Relaxed structures: MgAl2

Biaxial strain was applied to MgAl2 in the (001) plane. Positive strain is tensile. The atoms and the rest of the lattice relaxed, so that the only stress is the imposed one.

MgAl2 (Fd-3m), relaxed in SCAN (VASP):
{"group": "Fd-3m", "origin": 2, "cell": {"a": 7.631}, "sites": [["Al", "16c", 0, 0, 0], ["Mg", "8b", 0.125, 0.125, 0.625]]}

MgAl2 (Fd-3m), relaxed in PBE (SIESTA):
{"group": "Fd-3m", "origin": 2, "cell": {"a": 7.691}, "sites": [["Al", "16d", 0, 0, 0.5], ["Mg", "8a", 0.125, 0.125, 0.125]]}

MgAl2 (Fd-3m), -0.75% biaxial strain in the (001) plane, relaxed in PBEsol (VASP):
{"group": "I4_1/amd", "origin": 2, "cell": {"a": 5.354, "c": 7.694}, "sites": [["Al", "8d", 0, 0, 0.5], ["Mg", "4a", 0, 0.25, 0.875]]}

MgAl2 (Fd-3m), -0.75% biaxial strain in the (001) plane, relaxed in SCAN (VASP):
{"group": "I4_1/amd", "origin": 2, "cell": {"a": 5.356, "c": 7.687}, "sites": [["Al", "8d", 0, 0, 0.5], ["Mg", "4a", 0, 0.25, 0.875]]}

MgAl2 (Fd-3m), -0.75% biaxial strain in the (001) plane, relaxed in PBE (SIESTA):
{"group": "I4_1/amd", "origin": 2, "cell": {"a": 5.398, "c": 7.754}, "sites": [["Al", "8d", 0, 0, 0.5], ["Mg", "4a", 0, 0.25, 0.875]]}

MgAl2 (Fd-3m), +0.75% biaxial strain in the (001) plane, relaxed in PBEsol (VASP):
{"group": "I4_1/amd", "origin": 2, "cell": {"a": 5.435, "c": 7.57}, "sites": [["Al", "8d", 0, 0, 0.5], ["Mg", "4a", 0, 0.25, 0.875]]}

MgAl2 (Fd-3m), +0.75% biaxial strain in the (001) plane, relaxed in SCAN (VASP):
{"group": "I4_1/amd", "origin": 2, "cell": {"a": 5.437, "c": 7.576}, "sites": [["Al", "8d", 0, 0, 0.5], ["Mg", "4a", 0, 0.25, 0.875]]}

MgAl2 (Fd-3m), +0.75% biaxial strain in the (001) plane, relaxed in PBE (SIESTA):
{"group": "I4_1/amd", "origin": 2, "cell": {"a": 5.479, "c": 7.63}, "sites": [["Al", "8d", 0, 0, 0.5], ["Mg", "4a", 0, 0.25, 0.875]]}

MgAl2 (Fd-3m), +1.5% biaxial strain in the (001) plane, relaxed in PBEsol (VASP):
{"group": "I4_1/amd", "origin": 2, "cell": {"a": 5.476, "c": 7.523}, "sites": [["Al", "8d", 0, 0, 0.5], ["Mg", "4a", 0, 0.25, 0.875]]}

MgAl2 (Fd-3m), +1.5% biaxial strain in the (001) plane, relaxed in SCAN (VASP):
{"group": "I4_1/amd", "origin": 2, "cell": {"a": 5.477, "c": 7.526}, "sites": [["Al", "8d", 0, 0, 0.5], ["Mg", "4a", 0, 0.25, 0.875]]}

MgAl2 (Fd-3m), +1.5% biaxial strain in the (001) plane, relaxed in PBE (SIESTA):
{"group": "I4_1/amd", "origin": 2, "cell": {"a": 5.52, "c": 7.581}, "sites": [["Al", "8d", 0, 0, 0.5], ["Mg", "4a", 0, 0.25, 0.875]]}

MgAl2 (Fd-3m), +1.5% biaxial strain in the (001) plane, other dimensions held, relaxed in PBEsol (VASP):
{"group": "I4_1/amd", "origin": 2, "cell": {"a": 5.476, "c": 7.629}, "sites": [["Al", "8d", 0, 0, 0.5], ["Mg", "4a", 0, 0.25, 0.875]]}

MgAl2 (Fd-3m), +1.5% biaxial strain in the (001) plane, other dimensions held, relaxed in SCAN (VASP):
{"group": "I4_1/amd", "origin": 2, "cell": {"a": 5.477, "c": 7.632}, "sites": [["Al", "8d", 0, 0, 0.5], ["Mg", "4a", 0, 0.25, 0.875]]}

MgAl2 (Fd-3m), +1.5% biaxial strain in the (001) plane, other dimensions held, relaxed in PBE (SIESTA):
{"group": "I4_1/amd", "origin": 2, "cell": {"a": 5.52, "c": 7.691}, "sites": [["Al", "8d", 0, 0, 0.5], ["Mg", "4a", 0, 0.25, 0.875]]}
